Relaxed structures: Ga2Al4AsSb5

In Ga2Al4AsSb5, every Ga atom was replaced by B or In. Each began in the structure of Ga2Al4AsSb5, and the atoms and the lattice relaxed within its symmetry.

Ga2Al4AsSb5 (P3m1), relaxed in BLYP (VASP):
{"group": "P3m1", "cell": {"a": 4.428, "c": 21.662}, "sites": [["Al", "1a", 0, 0, 0.508], ["Al", "1a", 0, 0, 0.9985], ["Al", "1b", "1/3", "2/3", 0.1684], ["Al", "1b", "1/3", "2/3", 0.6586], ["As", "1b", "1/3", "2/3", 0.542], ["Ga", "1c", "2/3", "1/3", 0.3379], ["Ga", "1c", "2/3", "1/3", 0.8282], ["Sb", "1a", 0, 0, 0.3815], ["Sb", "1a", 0, 0, 0.8722], ["Sb", "1b", "1/3", "2/3", 0.0417], ["Sb", "1c", "2/3", "1/3", 0.2112], ["Sb", "1c", "2/3", "1/3", 0.7018]]}

Ga2Al4AsSb5 (P3m1), relaxed in r2SCAN+SOC (our DFT code):
{"group": "P3m1", "cell": {"a": 4.302, "c": 21.054}, "sites": [["Al", "1a", 0, 0, 0.5078], ["Al", "1a", 0, 0, 0.9981], ["Al", "1b", "1/3", "2/3", 0.1688], ["Al", "1b", "1/3", "2/3", 0.6587], ["As", "1b", "1/3", "2/3", 0.5413], ["Ga", "1c", "2/3", "1/3", 0.3381], ["Ga", "1c", "2/3", "1/3", 0.8283], ["Sb", "1a", 0, 0, 0.381], ["Sb", "1a", 0, 0, 0.8713], ["Sb", "1b", "1/3", "2/3", 0.0419], ["Sb", "1c", "2/3", "1/3", 0.2122], ["Sb", "1c", "2/3", "1/3", 0.7025]]}

Ga2Al4AsSb5 (P3m1), relaxed in mBEEF (VASP):
{"group": "P3m1", "cell": {"a": 4.293, "c": 21.104}, "sites": [["Al", "1a", 0, 0, 0.5076], ["Al", "1a", 0, 0, 0.9982], ["Al", "1b", "1/3", "2/3", 0.1684], ["Al", "1b", "1/3", "2/3", 0.659], ["As", "1b", "1/3", "2/3", 0.5418], ["Ga", "1c", "2/3", "1/3", 0.3372], ["Ga", "1c", "2/3", "1/3", 0.8287], ["Sb", "1a", 0, 0, 0.3807], ["Sb", "1a", 0, 0, 0.8718], ["Sb", "1b", "1/3", "2/3", 0.0419], ["Sb", "1c", "2/3", "1/3", 0.2117], ["Sb", "1c", "2/3", "1/3", 0.703]]}

Ga2Al4AsSb5 (P3m1), relaxed in optB88-vdW (CP2K):
{"group": "P3m1", "cell": {"a": 4.358, "c": 21.33}, "sites": [["Al", "1a", 0, 0, 0.5079], ["Al", "1a", 0, 0, 0.9985], ["Al", "1b", "1/3", "2/3", 0.1686], ["Al", "1b", "1/3", "2/3", 0.6588], ["As", "1b", "1/3", "2/3", 0.5417], ["Ga", "1c", "2/3", "1/3", 0.3379], ["Ga", "1c", "2/3", "1/3", 0.8281], ["Sb", "1a", 0, 0, 0.3815], ["Sb", "1a", 0, 0, 0.872], ["Sb", "1b", "1/3", "2/3", 0.0419], ["Sb", "1c", "2/3", "1/3", 0.2114], ["Sb", "1c", "2/3", "1/3", 0.7017]]}

B2Al4AsSb5 (P3m1), relaxed in r2SCAN (our DFT code):
{"group": "P3m1", "cell": {"a": 4.091, "c": 20.372}, "sites": [["Al", "1a", 0, 0, 0.5032], ["Al", "1a", 0, 0, 0.9919], ["Al", "1b", "1/3", "2/3", 0.1734], ["Al", "1b", "1/3", "2/3", 0.6624], ["As", "1b", "1/3", "2/3", 0.5418], ["B", "1c", "2/3", "1/3", 0.3371], ["B", "1c", "2/3", "1/3", 0.8261], ["Sb", "1a", 0, 0, 0.3716], ["Sb", "1a", 0, 0, 0.8606], ["Sb", "1b", "1/3", "2/3", 0.0435], ["Sb", "1c", "2/3", "1/3", 0.2247], ["Sb", "1c", "2/3", "1/3", 0.7137]]}

B2Al4AsSb5 (P3m1), relaxed in PBEsol (our DFT code):
{"group": "P3m1", "cell": {"a": 4.068, "c": 20.33}, "sites": [["Al", "1a", 0, 0, 0.5026], ["Al", "1a", 0, 0, 0.9909], ["Al", "1b", "1/3", "2/3", 0.1733], ["Al", "1b", "1/3", "2/3", 0.6622], ["As", "1b", "1/3", "2/3", 0.5416], ["B", "1c", "2/3", "1/3", 0.3378], ["B", "1c", "2/3", "1/3", 0.8266], ["Sb", "1a", 0, 0, 0.371], ["Sb", "1a", 0, 0, 0.8598], ["Sb", "1b", "1/3", "2/3", 0.0437], ["Sb", "1c", "2/3", "1/3", 0.2258], ["Sb", "1c", "2/3", "1/3", 0.7146]]}

B2Al4AsSb5 (P3m1), relaxed in BLYP (VASP):
{"group": "P3m1", "cell": {"a": 4.205, "c": 20.773}, "sites": [["Al", "1a", 0, 0, 0.5034], ["Al", "1a", 0, 0, 0.9926], ["Al", "1b", "1/3", "2/3", 0.1738], ["Al", "1b", "1/3", "2/3", 0.6631], ["As", "1b", "1/3", "2/3", 0.5422], ["B", "1c", "2/3", "1/3", 0.3365], ["B", "1c", "2/3", "1/3", 0.8259], ["Sb", "1a", 0, 0, 0.3713], ["Sb", "1a", 0, 0, 0.8608], ["Sb", "1b", "1/3", "2/3", 0.043], ["Sb", "1c", "2/3", "1/3", 0.224], ["Sb", "1c", "2/3", "1/3", 0.7135]]}

B2Al4AsSb5 (P3m1), relaxed in r2SCAN+SOC (our DFT code):
{"group": "P3m1", "cell": {"a": 4.091, "c": 20.366}, "sites": [["Al", "1a", 0, 0, 0.5032], ["Al", "1a", 0, 0, 0.9918], ["Al", "1b", "1/3", "2/3", 0.1734], ["Al", "1b", "1/3", "2/3", 0.6624], ["As", "1b", "1/3", "2/3", 0.5418], ["B", "1c", "2/3", "1/3", 0.3372], ["B", "1c", "2/3", "1/3", 0.8262], ["Sb", "1a", 0, 0, 0.3716], ["Sb", "1a", 0, 0, 0.8605], ["Sb", "1b", "1/3", "2/3", 0.0434], ["Sb", "1c", "2/3", "1/3", 0.2248], ["Sb", "1c", "2/3", "1/3", 0.7138]]}

B2Al4AsSb5 (P3m1), relaxed in mBEEF (VASP):
{"group": "P3m1", "cell": {"a": 4.083, "c": 20.33}, "sites": [["Al", "1a", 0, 0, 0.5031], ["Al", "1a", 0, 0, 0.9921], ["Al", "1b", "1/3", "2/3", 0.1736], ["Al", "1b", "1/3", "2/3", 0.6626], ["As", "1b", "1/3", "2/3", 0.5419], ["B", "1c", "2/3", "1/3", 0.3369], ["B", "1c", "2/3", "1/3", 0.826], ["Sb", "1a", 0, 0, 0.3714], ["Sb", "1a", 0, 0, 0.8606], ["Sb", "1b", "1/3", "2/3", 0.0434], ["Sb", "1c", "2/3", "1/3", 0.2246], ["Sb", "1c", "2/3", "1/3", 0.7138]]}

B2Al4AsSb5 (P3m1), relaxed in HSE06 (our DFT code):
{"group": "P3m1", "cell": {"a": 4.072, "c": 20.364}, "sites": [["Al", "1a", 0, 0, 0.5028], ["Al", "1a", 0, 0, 0.9919], ["Al", "1b", "1/3", "2/3", 0.1734], ["Al", "1b", "1/3", "2/3", 0.6626], ["As", "1b", "1/3", "2/3", 0.5419], ["B", "1c", "2/3", "1/3", 0.3369], ["B", "1c", "2/3", "1/3", 0.8262], ["Sb", "1a", 0, 0, 0.3711], ["Sb", "1a", 0, 0, 0.8605], ["Sb", "1b", "1/3", "2/3", 0.0436], ["Sb", "1c", "2/3", "1/3", 0.2249], ["Sb", "1c", "2/3", "1/3", 0.7142]]}

B2Al4AsSb5 (P3m1), relaxed in optB88-vdW (CP2K):
{"group": "P3m1", "cell": {"a": 4.143, "c": 20.512}, "sites": [["Al", "1a", 0, 0, 0.5033], ["Al", "1a", 0, 0, 0.9924], ["Al", "1b", "1/3", "2/3", 0.1736], ["Al", "1b", "1/3", "2/3", 0.6629], ["As", "1b", "1/3", "2/3", 0.5419], ["B", "1c", "2/3", "1/3", 0.3369], ["B", "1c", "2/3", "1/3", 0.826], ["Sb", "1a", 0, 0, 0.3717], ["Sb", "1a", 0, 0, 0.861], ["Sb", "1b", "1/3", "2/3", 0.0431], ["Sb", "1c", "2/3", "1/3", 0.2239], ["Sb", "1c", "2/3", "1/3", 0.7132]]}

In2Al4AsSb5 (P3m1), relaxed in PBEsol (our DFT code):
{"group": "P3m1", "cell": {"a": 4.383, "c": 21.495}, "sites": [["Al", "1a", 0, 0, 0.0013], ["Al", "1a", 0, 0, 0.5111], ["Al", "1b", "1/3", "2/3", 0.1661], ["Al", "1b", "1/3", "2/3", 0.656], ["As", "1b", "1/3", "2/3", 0.5412], ["In", "1c", "2/3", "1/3", 0.337], ["In", "1c", "2/3", "1/3", 0.827], ["Sb", "1a", 0, 0, 0.3875], ["Sb", "1a", 0, 0, 0.8779], ["Sb", "1b", "1/3", "2/3", 0.0419], ["Sb", "1c", "2/3", "1/3", 0.2064], ["Sb", "1c", "2/3", "1/3", 0.6966]]}

In2Al4AsSb5 (P3m1), relaxed in BLYP (VASP):
{"group": "P3m1", "cell": {"a": 4.525, "c": 22.208}, "sites": [["Al", "1a", 0, 0, 0.0014], ["Al", "1a", 0, 0, 0.5102], ["Al", "1b", "1/3", "2/3", 0.1656], ["Al", "1b", "1/3", "2/3", 0.6562], ["As", "1b", "1/3", "2/3", 0.5424], ["In", "1c", "2/3", "1/3", 0.337], ["In", "1c", "2/3", "1/3", 0.8276], ["Sb", "1a", 0, 0, 0.3873], ["Sb", "1a", 0, 0, 0.8785], ["Sb", "1b", "1/3", "2/3", 0.0418], ["Sb", "1c", "2/3", "1/3", 0.2056], ["Sb", "1c", "2/3", "1/3", 0.6965]]}

In2Al4AsSb5 (P3m1), relaxed in r2SCAN+SOC (our DFT code):
{"group": "P3m1", "cell": {"a": 4.397, "c": 21.588}, "sites": [["Al", "1a", 0, 0, 0.0013], ["Al", "1a", 0, 0, 0.5105], ["Al", "1b", "1/3", "2/3", 0.1659], ["Al", "1b", "1/3", "2/3", 0.6561], ["As", "1b", "1/3", "2/3", 0.5416], ["In", "1c", "2/3", "1/3", 0.3369], ["In", "1c", "2/3", "1/3", 0.8273], ["Sb", "1a", 0, 0, 0.3874], ["Sb", "1a", 0, 0, 0.8781], ["Sb", "1b", "1/3", "2/3", 0.0419], ["Sb", "1c", "2/3", "1/3", 0.2061], ["Sb", "1c", "2/3", "1/3", 0.6967]]}

In2Al4AsSb5 (P3m1), relaxed in mBEEF (VASP):
{"group": "P3m1", "cell": {"a": 4.393, "c": 21.535}, "sites": [["Al", "1a", 0, 0, 0.001], ["Al", "1a", 0, 0, 0.5099], ["Al", "1b", "1/3", "2/3", 0.1659], ["Al", "1b", "1/3", "2/3", 0.6567], ["As", "1b", "1/3", "2/3", 0.542], ["In", "1c", "2/3", "1/3", 0.3369], ["In", "1c", "2/3", "1/3", 0.828], ["Sb", "1a", 0, 0, 0.3866], ["Sb", "1a", 0, 0, 0.8778], ["Sb", "1b", "1/3", "2/3", 0.0417], ["Sb", "1c", "2/3", "1/3", 0.2062], ["Sb", "1c", "2/3", "1/3", 0.6973]]}

In2Al4AsSb5 (P3m1), relaxed in HSE06 (our DFT code):
{"group": "P3m1", "cell": {"a": 4.393, "c": 21.571}, "sites": [["Al", "1a", 0, 0, 0.0012], ["Al", "1a", 0, 0, 0.5102], ["Al", "1b", "1/3", "2/3", 0.1658], ["Al", "1b", "1/3", "2/3", 0.6565], ["As", "1b", "1/3", "2/3", 0.5418], ["In", "1c", "2/3", "1/3", 0.3368], ["In", "1c", "2/3", "1/3", 0.8277], ["Sb", "1a", 0, 0, 0.387], ["Sb", "1a", 0, 0, 0.8781], ["Sb", "1b", "1/3", "2/3", 0.0418], ["Sb", "1c", "2/3", "1/3", 0.2061], ["Sb", "1c", "2/3", "1/3", 0.6971]]}

In2Al4AsSb5 (P3m1), relaxed in optB88-vdW (CP2K):
{"group": "P3m1", "cell": {"a": 4.452, "c": 21.875}, "sites": [["Al", "1a", 0, 0, 0.0015], ["Al", "1a", 0, 0, 0.5108], ["Al", "1b", "1/3", "2/3", 0.1656], ["Al", "1b", "1/3", "2/3", 0.656], ["As", "1b", "1/3", "2/3", 0.5419], ["In", "1c", "2/3", "1/3", 0.3368], ["In", "1c", "2/3", "1/3", 0.8271], ["Sb", "1a", 0, 0, 0.3879], ["Sb", "1a", 0, 0, 0.8787], ["Sb", "1b", "1/3", "2/3", 0.0419], ["Sb", "1c", "2/3", "1/3", 0.2056], ["Sb", "1c", "2/3", "1/3", 0.6962]]}

In2Al4AsSb5 (P3m1), held on the lattice of Ga2Al4AsSb5, relaxed in r2SCAN (our DFT code):
{"group": "P3m1", "cell": {"a": 4.302, "c": 21.055}, "sites": [["Al", "1a", 0, 0, 0.0017], ["Al", "1a", 0, 0, 0.5111], ["Al", "1b", "1/3", "2/3", 0.1661], ["Al", "1b", "1/3", "2/3", 0.6561], ["As", "1b", "1/3", "2/3", 0.5409], ["In", "1c", "2/3", "1/3", 0.3366], ["In", "1c", "2/3", "1/3", 0.827], ["Sb", "1a", 0, 0, 0.3879], ["Sb", "1a", 0, 0, 0.8784], ["Sb", "1b", "1/3", "2/3", 0.0419], ["Sb", "1c", "2/3", "1/3", 0.2059], ["Sb", "1c", "2/3", "1/3", 0.6964]]}

In2Al4AsSb5 (P3m1), held on the lattice of Ga2Al4AsSb5, relaxed in PBEsol (our DFT code):
{"group": "P3m1", "cell": {"a": 4.29, "c": 20.982}, "sites": [["Al", "1a", 0, 0, 0.0017], ["Al", "1a", 0, 0, 0.5122], ["Al", "1b", "1/3", "2/3", 0.1664], ["Al", "1b", "1/3", "2/3", 0.6556], ["As", "1b", "1/3", "2/3", 0.5401], ["In", "1c", "2/3", "1/3", 0.3369], ["In", "1c", "2/3", "1/3", 0.8264], ["Sb", "1a", 0, 0, 0.3883], ["Sb", "1a", 0, 0, 0.8782], ["Sb", "1b", "1/3", "2/3", 0.042], ["Sb", "1c", "2/3", "1/3", 0.2062], ["Sb", "1c", "2/3", "1/3", 0.696]]}

In2Al4AsSb5 (P3m1), held on the lattice of Ga2Al4AsSb5, relaxed in BLYP (VASP):
{"group": "P3m1", "cell": {"a": 4.428, "c": 21.662}, "sites": [["Al", "1a", 0, 0, 0.0017], ["Al", "1a", 0, 0, 0.511], ["Al", "1b", "1/3", "2/3", 0.1659], ["Al", "1b", "1/3", "2/3", 0.6561], ["As", "1b", "1/3", "2/3", 0.5416], ["In", "1c", "2/3", "1/3", 0.3367], ["In", "1c", "2/3", "1/3", 0.8271], ["Sb", "1a", 0, 0, 0.3878], ["Sb", "1a", 0, 0, 0.8786], ["Sb", "1b", "1/3", "2/3", 0.0418], ["Sb", "1c", "2/3", "1/3", 0.2055], ["Sb", "1c", "2/3", "1/3", 0.6962]]}

In2Al4AsSb5 (P3m1), held on the lattice of Ga2Al4AsSb5, relaxed in r2SCAN+SOC (our DFT code):
{"group": "P3m1", "cell": {"a": 4.302, "c": 21.054}, "sites": [["Al", "1a", 0, 0, 0.0017], ["Al", "1a", 0, 0, 0.5112], ["Al", "1b", "1/3", "2/3", 0.1662], ["Al", "1b", "1/3", "2/3", 0.6561], ["As", "1b", "1/3", "2/3", 0.5408], ["In", "1c", "2/3", "1/3", 0.3366], ["In", "1c", "2/3", "1/3", 0.8269], ["Sb", "1a", 0, 0, 0.3879], ["Sb", "1a", 0, 0, 0.8784], ["Sb", "1b", "1/3", "2/3", 0.0419], ["Sb", "1c", "2/3", "1/3", 0.2059], ["Sb", "1c", "2/3", "1/3", 0.6964]]}

In2Al4AsSb5 (P3m1), held on the lattice of Ga2Al4AsSb5, relaxed in mBEEF (VASP):
{"group": "P3m1", "cell": {"a": 4.299, "c": 21.064}, "sites": [["Al", "1a", 0, 0, 0.0014], ["Al", "1a", 0, 0, 0.5105], ["Al", "1b", "1/3", "2/3", 0.1661], ["Al", "1b", "1/3", "2/3", 0.6564], ["As", "1b", "1/3", "2/3", 0.5412], ["In", "1c", "2/3", "1/3", 0.3365], ["In", "1c", "2/3", "1/3", 0.8277], ["Sb", "1a", 0, 0, 0.387], ["Sb", "1a", 0, 0, 0.8781], ["Sb", "1b", "1/3", "2/3", 0.0418], ["Sb", "1c", "2/3", "1/3", 0.2061], ["Sb", "1c", "2/3", "1/3", 0.6971]]}

In2Al4AsSb5 (P3m1), held on the lattice of Ga2Al4AsSb5, relaxed in HSE06 (our DFT code):
{"group": "P3m1", "cell": {"a": 4.3, "c": 21.064}, "sites": [["Al", "1a", 0, 0, 0.0016], ["Al", "1a", 0, 0, 0.511], ["Al", "1b", "1/3", "2/3", 0.166], ["Al", "1b", "1/3", "2/3", 0.6563], ["As", "1b", "1/3", "2/3", 0.5409], ["In", "1c", "2/3", "1/3", 0.3366], ["In", "1c", "2/3", "1/3", 0.8271], ["Sb", "1a", 0, 0, 0.3877], ["Sb", "1a", 0, 0, 0.8783], ["Sb", "1b", "1/3", "2/3", 0.0419], ["Sb", "1c", "2/3", "1/3", 0.206], ["Sb", "1c", "2/3", "1/3", 0.6966]]}

In2Al4AsSb5 (P3m1), held on the lattice of Ga2Al4AsSb5, relaxed in optB88-vdW (CP2K):
{"group": "P3m1", "cell": {"a": 4.358, "c": 21.331}, "sites": [["Al", "1a", 0, 0, 0.0019], ["Al", "1a", 0, 0, 0.5117], ["Al", "1b", "1/3", "2/3", 0.1659], ["Al", "1b", "1/3", "2/3", 0.6558], ["As", "1b", "1/3", "2/3", 0.5411], ["In", "1c", "2/3", "1/3", 0.3366], ["In", "1c", "2/3", "1/3", 0.8266], ["Sb", "1a", 0, 0, 0.3885], ["Sb", "1a", 0, 0, 0.8789], ["Sb", "1b", "1/3", "2/3", 0.0419], ["Sb", "1c", "2/3", "1/3", 0.2054], ["Sb", "1c", "2/3", "1/3", 0.6957]]}
